Computed properties of Sr2AgSn3 (Cm)

The starting structure is a calculated one from the Alexandria database (agm005635327).

Method
The geometry is from PBEsol (420 eV cutoff) under symmetry constraints. Values from the hybrid HSE06 follow a separate relaxation.

Computing times, on virtual CPUs of a shared AMD EPYC server
Method | k-points | One run
PBEsol | 9×9×7 | 1.8 min on 1 CPU
r2SCAN | 9×9×7 | 3.2 min on 1 CPU
HSE06 | 7×7×6 | 93 s on 6 CPUs
One run is the wall time to compute the 6-atom cell from scratch, at fixed geometry with those k-points, plus any analysis of its bands, orbitals and charges, which differs between methods.

PBEsol: This metal's shear constants change too much with the k-mesh or smearing to give. The plasma energy is the unscreened one, from the bands' slopes on the Fermi surface, which was sampled on a fine grid of its own, and not on the k-mesh. It is not the plasmon's energy, which is shifted by transitions between bands. Among metals that have been measured, Drude fits to optical data mostly come within 10% of such values for simple and noble metals. They are up to about 40% lower for transition metals and their compounds, and lower still for strongly correlated ones. The mean over directions is a root mean square. The resistivity is only the part that phonons cause in a perfect, ordered crystal, by the Boltzmann equation with harmonic phonons and no thermal expansion. In tests, half of 74 compounds measured 1.1 to 2 times r2SCAN's value, or 1.2 to 2.1 times PBEsol's, in part from their defects. A quarter measured more, carbides often several times as much, and a few about a third less than was computed. With a mean free path under about 3 nm a real metal's resistivity begins to saturate. That is left out, and may be why PBEsol puts titanium's and vanadium's about 25% high. The mean over directions is the inverse of the mean conductivity, and is near a polycrystal's value. HSE06 tends to make a metal's bands too wide and its moments too large, so a GGA is often nearer to measurement.

Structure
The crystal is monoclinic (Cm). Its primitive cell in extended XYZ format, in Å:
6
Lattice="5.7719 -2.5219 0.0553 5.7719 2.5219 0.0553 -5.3141 0 5.6995" pbc="T T T"
Sr 0.024 0 0.009
Sr 8.291 0 2.439
Ag 4.863 0 2.602
Sn 2.841 0 4.686
Sn 3.493 0 0.144
Sn 0.098 0 3.42

Properties
Formation energy (eV/atom): PBEsol gives −0.543, HSE06 gives −0.499
Volume per atom (Å³): PBEsol gives 27.90, HSE06 gives 29.23
Resistivity from phonons at 300 K (mean over directions), in μΩ cm: PBEsol gives 142.7
Drude plasma energy (mean over directions), in eV: PBEsol gives 3.12

It has no band gap in PBEsol. It has none in HSE06 either.

Stability
At 0 K, PBEsol finds no imaginary vibration in a supercell of 48 atoms, though r2SCAN in a DFT program finds an imaginary vibration in a supercell of 48 atoms, which may only come from too few k-points.